MgIrRuMnC (Pmmm)

MgIrRuMnC was derived from MgRh2CoC (P4/mmm) by replacing Rh by Ru, then making a 1 + 1 superlattice of Ru and Ir (100) planes, then replacing Co by Mn.

Method
Our DFT code relaxed the cell in r2SCAN, with our DFT code's soft PAW datasets, plane waves to 500 eV, Gaussian smearing of 0.1 eV. A copy was also relaxed with the hybrid HSE06 (our DFT code) and PBEsol (our DFT code).

Computing times, on virtual CPUs of a shared AMD EPYC server
Method | k-points | One run
r2SCAN (our DFT code) | 10×9×9 | 1.8 min on 1 CPU
PBEsol (our DFT code) | 10×9×9 | 61 s on 1 CPU
r2SCAN+rVV10 (our DFT code) | 10×9×9 | 72 s on 1 CPU
OFR2 (VASP) | 10×9×9 | not given
HSE06 (our DFT code) | 8×7×7 | 49 s on 6 CPUs
PBEsol+DMFT (w2dynamics) | 10×10×10 | not given
One run is the wall time to compute the 5-atom cell from scratch, at fixed geometry with those k-points, plus any analysis of its bands, orbitals and charges, which differs between methods. DMFT's k-points and times are for primitive cells, which can have fewer atoms, and one run covers its bands and all the iterations of its loop.

r2SCAN tends to overstate a metal's moments. The formation energy's elemental references include diamond-cubic C and antiferromagnetic fcc Mn. HSE06 tends to make a metal's bands too wide and its moments too large, so a GGA is often nearer to measurement. The density of states is a broadened average over interpolated bands, and can be 20% or more from the value at the Fermi level itself. Bulk MgIrRuMnC was computed with parallel spins. At its relaxed geometry under PBEsol, the lower of two antiparallel starts ends about 65 meV per magnetic atom lower, so the moment, gap and stability given are not the ground state's. That test may not hold for r2SCAN, which finds much larger moments.

Structure
The crystal is orthorhombic (Pmmm). Its primitive cell in fractional coordinates:
a, b, c = 3.96, 4.078, 4.078 Å; α, β, γ = 90°, 90°, 90°
C 0.5 0.5 0.5
Mg 0 0 0
Mn 0 0.5 0.5
Ir 0.5 0.5 0
Ru 0.5 0 0.5

Stability
At 0 K, PBEsol finds no imaginary vibration at the zone centre.

Properties
Property | r2SCAN | HSE06 | PBEsol
Formation energy (eV/atom) | −0.156 | −0.173 | −0.057
Spin moment per atom (μB) | 0.77 | 0.83 | 0.53
Volume per atom (Å³) | 13.17 | 13.24 | 12.56
Bulk modulus (GPa) | 193 | 191 | 202
Density of states at E_F (states/eV per atom) | 0.44 | 0.22 | 0.70
Shear modulus (GPa) | 91 | 91 | 121

It has no band gap in r2SCAN, and the states at the Fermi level are mainly Ru d, Ir d and Mn d. It has none in HSE06 either. Dynamical mean-field theory (PBEsol+DMFT in w2dynamics; U = 6 eV and J = 0.76 eV on Mn d; U = 4.7 eV and J = 0.62 eV on Ru d) describes the paramagnet at 600 K. Such results depend on U and J. The paramagnet is a bad metal, in which d electrons of Mn scatter too strongly to form quasiparticles, so it has no mass enhancement. It has unscreened d moments of up to 3.1 μB.